Relaxed structures: Mg3ZnF8

In Mg3ZnF8, one Mg atom in 9 (site 3 of 3) was replaced by Al or Ag. All runs used one cell of 36 atoms, in which the atoms and the lattice relaxed.

Al substituting for Mg (site 3 of 3) in Mg3ZnF8 (Pmmm), 1 in 9, spin-polarized, relaxed in PBE (GPAW):
{"group": "Pmmm", "cell": {"a": 6.684, "b": 6.774, "c": 9.343}, "sites": [["Al", "1d", 0.5, 0, 0.5], ["F", "2j", 0.2107, 0, 0.5], ["F", "2l", 0.2952, 0.5, 0.5], ["F", "2m", 0, 0.3015, 0], ["F", "2o", 0.5, 0.1887, 0], ["F", "4u", 0, 0.2993, 0.335], ["F", "4v", 0.5, 0.177, 0.351], ["F", "4w", 0.1976, 0, 0.1681], ["F", "4x", 0.2965, 0.5, 0.1691], ["Mg", "1a", 0, 0, 0], ["Mg", "1g", 0, 0.5, 0.5], ["Mg", "2q", 0, 0, 0.3303], ["Mg", "2r", 0, 0.5, 0.1667], ["Mg", "2s", 0.5, 0, 0.165], ["Zn", "1f", 0.5, 0.5, 0], ["Zn", "2t", 0.5, 0.5, 0.3347]]}

Ag substituting for Mg (site 3 of 3) in Mg3ZnF8 (Pmmm), 1 in 9, spin-polarized, relaxed in PBE (GPAW):
{"group": "Pmmm", "cell": {"a": 6.702, "b": 6.705, "c": 9.525}, "sites": [["Ag", "1d", 0.5, 0, 0.5], ["F", "2j", 0.1861, 0, 0.5], ["F", "2l", 0.3022, 0.5, 0.5], ["F", "2m", 0, 0.3032, 0], ["F", "2o", 0.5, 0.1927, 0], ["F", "4u", 0, 0.3036, 0.3335], ["F", "4v", 0.5, 0.204, 0.3098], ["F", "4w", 0.1943, 0, 0.1645], ["F", "4x", 0.297, 0.5, 0.163], ["Mg", "1a", 0, 0, 0], ["Mg", "1g", 0, 0.5, 0.5], ["Mg", "2q", 0, 0, 0.3259], ["Mg", "2r", 0, 0.5, 0.1652], ["Mg", "2s", 0.5, 0, 0.1598], ["Zn", "1f", 0.5, 0.5, 0], ["Zn", "2t", 0.5, 0.5, 0.3297]]}
